Relaxed structures: TaNbTe8

Films of TaNbTe8 with (100) faces were cut to different thicknesses. Each has the bulk's composition, and bare surfaces. The in-plane lattice was held at the bulk's, and all atoms relaxed.

The (100) surface of TaNbTe8 (P422), 6.6 Å film, relaxed in PBE (Quantum ESPRESSO):
10
Lattice="6.6307 0 0 0 6.95 0 0 0 17.2638" pbc="T T F"
Te 0.683 1.74 6.459
Te 5.948 5.21 6.459
Te 4.524 1.743 7.549
Te 2.107 5.208 7.549
Nb 0 0 8.632
Ta 0 3.475 8.632
Te 2.107 1.743 9.715
Te 4.524 5.208 9.715
Te 5.948 1.74 10.805
Te 0.683 5.21 10.805

The (100) surface of TaNbTe8 (P422), 13.3 Å film, relaxed in PBE (Quantum ESPRESSO):
20
Lattice="6.6307 0 0 0 6.95 0 0 0 23.8917" pbc="T T F"
Te 0.655 1.738 6.565
Te 5.975 5.212 6.565
Te 4.533 1.741 7.667
Te 2.098 5.209 7.667
Ta 0 3.475 8.748
Nb 0 0 8.754
Te 2.175 1.742 9.645
Te 4.456 5.208 9.645
Te 5.635 1.743 10.87
Te 0.995 5.207 10.87
Te 0.995 1.743 13.022
Te 5.635 5.207 13.022
Te 4.456 1.742 14.246
Te 2.175 5.208 14.246
Nb 0 0 15.138
Ta 0 3.475 15.144
Te 2.098 1.741 16.225
Te 4.533 5.209 16.225
Te 5.975 1.738 17.326
Te 0.655 5.212 17.326

The (100) surface of TaNbTe8 (P422), 19.9 Å film, relaxed in PBE (Quantum ESPRESSO):
30
Lattice="6.6307 0 0 0 6.95 0 0 0 30.5197" pbc="T T F"
Te 0.622 1.739 6.535
Te 6.009 5.211 6.535
Te 4.511 1.74 7.669
Te 2.119 5.21 7.669
Nb 0 0 8.733
Ta 0 3.475 8.73
Te 2.158 1.742 9.661
Te 4.473 5.208 9.661
Te 5.608 1.741 10.832
Te 1.023 5.209 10.832
Te 0.907 1.74 13.096
Te 5.724 5.21 13.096
Te 4.507 1.74 14.34
Te 2.124 5.211 14.34
Nb 0 0 15.26
Ta 0 3.475 15.26
Te 2.124 1.74 16.179
Te 4.507 5.211 16.179
Te 5.724 1.74 17.424
Te 0.907 5.21 17.424
Te 1.023 1.741 19.688
Te 5.608 5.209 19.688
Te 4.473 1.742 20.859
Te 2.158 5.208 20.859
Nb 0 0 21.787
Ta 0 3.475 21.79
Te 2.119 1.74 22.85
Te 4.511 5.21 22.85
Te 6.009 1.739 23.985
Te 0.622 5.211 23.985
